Ca4SO3Cl4 (C2)

Ca4SO3Cl4 was derived from CaOCl (C2/m) by replacing 25% of the O by S in an ordered pattern.

VASP relaxed the cell in HSE06+D3, with PBE PAW potentials (O, S, Cl, Ca_sv), a 520 eV cutoff, Gaussian smearing of 0.02 eV, 25% exact exchange screened at 0.2 1/Å, and energies, forces and stresses corrected to twice the k-points along each axis by r2SCAN's change. A copy was also relaxed with r2SCAN+D3(BJ) (VASP) and rev-vdW-DF2 (VASP).

Computing times, on virtual CPUs of a shared Intel Xeon server
Method | k-points | One run
HSE06+D3 (VASP) | 3×2×3 | 5 min on 12 CPUs
rev-vdW-DF2 (VASP) | 6×5×6 | 3.1 min on 4 CPUs
r2SCAN+D3(BJ) (VASP) | 6×5×6 | 4.2 min on 6 CPUs
One run is the wall time to compute the 12-atom cell from scratch, at fixed geometry with those k-points, plus any analysis of its bands, orbitals and charges, which differs between methods. Semilocal runs correct the energies, forces and stresses of HSE06+D3 (VASP) for a coarse k-mesh, and a single run's time leaves them out.

A machine-learned potential finds that this structure, once disturbed, distorts and gains at least 13 meV per atom. The formation energy's elemental references include the S8 molecule. HSE06+D3 (VASP): In tests on layered crystals, this functional mostly had a layer's own lattice within 1%, but put the layers 2 to 3% too far apart. The HSE06+D3 k-mesh is coarse, which can put its gap about 0.1 eV off.

The crystal is monoclinic, C2 (No. 5), with a = 18.810 Å, b = 4.364 Å, c = 6.680 Å, β = 109.0°. Its sites are S 2b (0, 0.914, 1/2); O 2a (0, 0.301, 0), 2b (0, 0.294, 1/2), 2a (0, 0.640, 0); Cl 4c (0.3318, 0.482, 0.014), 4c (0.1635, 0.478, 0.484); Ca 4c (0.0844, 0.482, 0.800), 4c (0.0921, 0.982, 0.263). Ca has 3 Cl at 2.68 to 2.95, 3 O at 2.26 to 3.03 and 1 S at 2.72 to 2.83 Å.

Property | HSE06+D3 | r2SCAN+D3(BJ) | rev-vdW-DF2
Band gap (eV) | 3.83 | 2.50 | 1.95
Formation energy (eV/atom) | n/a | −2.405 | −2.297
Volume per atom (Å³) | 21.60 | 20.91 | 21.06
Harmonic-mean electron mass (m_e) | n/a | 1.015 | 1.097

In HSE06+D3 the gap is indirect; the valence edge is mainly O p and S p.